Relaxed structures: Ga2TeSe

Biaxial strain was applied to Ga2TeSe in the (0001) plane. Positive strain is tensile. Indices refer to the conventional cell of the ordered crystal (R3m). The atoms and the rest of the lattice relaxed, so that the only stress is the imposed one.

Ga2TeSe (R3m), -0.75% biaxial strain in the (0001) plane, relaxed in PBE+D3(BJ) (VASP):
{"group": "R3m", "cell": {"a": 3.909, "c": 24.405}, "sites": [["Ga", "3a", 0, 0, 0.0478], ["Ga", "3a", 0, 0, 0.9479], ["Se", "3a", 0, 0, 0.5685], ["Te", "3a", 0, 0, 0.7698]]}

Ga2TeSe (R3m), -2.25% biaxial strain in the (0001) plane, relaxed in PBE+D3(BJ) (VASP):
{"group": "R3m", "cell": {"a": 3.849, "c": 24.656}, "sites": [["Ga", "3a", 0, 0, 0.0516], ["Ga", "3a", 0, 0, 0.9528], ["Se", "3a", 0, 0, 0.4316], ["Te", "3a", 0, 0, 0.2301]]}

Ga2TeSe (R3m), -2.25% biaxial strain in the (0001) plane, other dimensions held, relaxed in PBE+D3(BJ) (VASP):
{"group": "R3m", "cell": {"a": 3.849, "c": 24.272}, "sites": [["Ga", "3a", 0, 0, 0.0522], ["Ga", "3a", 0, 0, 0.9521], ["Se", "3a", 0, 0, 0.4328], ["Te", "3a", 0, 0, 0.2289]]}
